CsPbP (R3m)

This crystal was derived from CsPbAs (R3m) by replacing As by P.

HSE06: hybrid DFT (VASP), gave the structure
r2SCAN: meta-GGA DFT (VASP), relaxed for itself
RPA@r2SCAN: random-phase approximation (VASP), at the HSE06 geometry

Computing times, on virtual CPUs of a shared Intel Xeon server
Method | k-points | One run
HSE06 (VASP) | 4×4×4 | 3.4 min on 2 CPUs
r2SCAN (VASP) | 8×8×8 | 1.7 min on 1 CPU
TASK (VASP) | 8×8×8 | 1.8 min on 1 CPU
LAK (VASP) | 8×8×8 | 76 s on 2 CPUs
RPA@r2SCAN (VASP) | n/a | 58 min on 8 CPUs
One run is the wall time to compute the 3-atom cell from scratch, at fixed geometry with those k-points, plus any analysis of its bands, orbitals and charges, which differs between methods. Semilocal runs correct the energies, forces and stresses of HSE06 (VASP) for a coarse k-mesh, and a single run's time leaves them out. The RPA's time for a cell covers about twenty starts of its program, on the primitive cell and several k-meshes, which count as one run.

Spin-orbit coupling is left out of the properties listed below, though the crystal holds Pb. The formation energy's elemental references include orthorhombic P. The RPA's numerical error is about 5 meV per atom in a crystal with a clear gap and 15 in one without, or at times three times that, so it doesn't resolve smaller differences. The HSE06 k-mesh is coarse, which can put its gap about 0.05 eV off.

Property | HSE06 | r2SCAN | RPA@r2SCAN
Band gap (eV) | 0.86 | 0.73 | n/a
Formation energy (eV/atom) | −0.287 | −0.393 | −0.347
Volume per atom (Å³) | 35.85 | 35.95 | n/a
Harmonic-mean electron mass (m_e) | n/a | 0.303 | n/a
Harmonic-mean hole mass (m_e) | n/a | 0.50 | n/a

In HSE06 the gap is indirect. Local-orbital PBEsol in the program SIESTA disagrees on the harmonic-mean electron mass, giving 0.532 m_e. TASK in the program VASP disagrees on the harmonic-mean hole mass, giving 0.76 m_e. The hybrid DD-RSH-CAM in the program VASP has no result, as it needs a permittivity, and no sound one was reached.

At 0 K, the machine-learned potential PET-OMAD-S finds no imaginary vibration in a supercell of 12 atoms.

The crystal is trigonal, R3m (No. 160, hexagonal axes), with a = 4.242 Å, c = 20.704 Å. Its sites are P 3a (0, 0, 0.2168); Cs 3a (0, 0, 0.9981); Pb 3a (0, 0, 0.4887).